Relaxed structures: GeBiSbTe4

The amount of As in a sheet of GeBiSbTe4 was varied, by putting it in place of one Te atom (next to 3 Bi and 3 Sb) in cells of 28 and 7 atoms. In each cell the atoms and the in-plane lattice relaxed.

As substituting for Te (next to 3 Bi and 3 Sb) in a sheet of GeBiSbTe4, 6.25% As, relaxed in PBE (GPAW):
28
Lattice="8.557 0.0042 0 -4.2749 7.4043 0 0 0 24.0879" pbc="T T F"
Te 0.02 0.009 6.432
Te 4.28 0.056 6.49
Te 2.19 3.675 6.49
Te 6.392 3.688 6.624
Bi 2.142 6.17 8.202
Bi 0.035 2.449 8.259
Bi -2.135 6.206 8.259
Bi 4.139 2.387 8.511
Te 0.012 4.941 10.348
Te 6.454 1.236 10.393
Te 4.299 4.968 10.393
As 2.151 1.24 10.465
Sb 4.137 0.095 12.141
Sb 2.153 3.531 12.141
Sb 6.414 3.701 12.403
Sb 4.272 7.4 12.422
Te 2.16 6.181 14.042
Te 0.04 2.492 14.092
Te 4.272 2.464 14.058
Te -2.095 6.189 14.092
Ge 6.425 1.171 16.167
Ge 4.229 4.975 16.167
Ge 2.139 1.232 16.264
Ge 0.009 4.939 16.257
Te 4.295 0.008 17.636
Te 2.157 3.712 17.636
Te 6.416 3.702 17.557
Te 4.278 7.404 17.629

As substituting for Te (next to 3 Bi and 3 Sb) in a sheet of GeBiSbTe4, 25% As, spin-polarized, relaxed in PBE (GPAW):
7
Lattice="4.1728 0 0 -2.0864 3.6138 0 0 0 24.0879" pbc="T T F"
Te 0 0 6.704
Bi 0 2.409 8.573
As 2.086 1.205 10.506
Sb 0 0 12.078
Te 0 2.409 14.038
Ge 2.086 1.205 16.022
Te 0 0 17.507
